Triclinic Mg2CdHgTeSe3 from first principles

Mg2CdHgTeSe3 was derived from Mg2CdHgTe4 (I-4; itself made from CdTe by substitution) by replacing 75% of the Te by Se in an ordered pattern.

How was it computed?
VASP relaxed the cell in r2SCAN, with PBE PAW potentials (Mg, Se, Cd, Te, Hg), a 450 eV cutoff, Gaussian smearing of 0.02 eV. That geometry also served for the hybrid HSE06 (VASP). A copy was also relaxed with PBEsol (VASP).

Computing times, on virtual CPUs of a shared Intel Xeon server
Method | k-points | One run
r2SCAN (VASP) | 5×5×5 | not given
PBEsol (VASP) | 5×5×5 | not given
GLLB-SC (GPAW) | 5×5×5 | 5.1 min on 2 CPUs
HSE06 (VASP) | 3×3×3 | not given
One run is the wall time to compute the 8-atom cell from scratch, at fixed geometry with those k-points, plus any analysis of its bands, orbitals and charges, which differs between methods.

Spin-orbit coupling is left out of the properties listed below, though the crystal holds Hg and Te.

Where are the atoms?
data_Mg2CdHgTeSe3
_symmetry_space_group_name_H-M 'P1'
_symmetry_Int_Tables_number 1
_cell_length_a 6.156
_cell_length_b 6.158
_cell_length_c 7.542
_cell_angle_alpha 114.05
_cell_angle_beta 113.85
_cell_angle_gamma 90.07
loop_
_atom_site_label
_atom_site_fract_x
_atom_site_fract_y
_atom_site_fract_z
Mg1 0.5258 0.5232 0.0189
Mg2 0.7251 0.2554 0.4863
Cd1 0.2544 0.7327 0.4941
Se1 0.3861 0.8732 0.2529
Se2 0.6217 0.6089 0.7499
Se3 0.8636 0.3742 0.2522
Te1 0.1279 0.141 0.7478
Hg1 0.9955 0.9914 0.9979

What does the calculation predict?
Method | Band gap (eV) | Formation energy (eV/atom) | Volume per atom (Å³) | Bulk modulus (GPa)
r2SCAN | 1.50 | −0.902 | 29.25 | 47
HSE06 | 1.91 | n/a | n/a | n/a
PBEsol | 0.97 | −0.719 | 28.84 | 46

In r2SCAN the gap is direct; the valence edge is mainly Se p and Te p.

What is known of its stability?
At 0 K, PBEsol finds no imaginary vibration at the zone centre. Its r2SCAN energy of mixing from Mg2CdHgTe4 and Mg2CdHgSe4 in the I-4 structure is +8 meV/atom.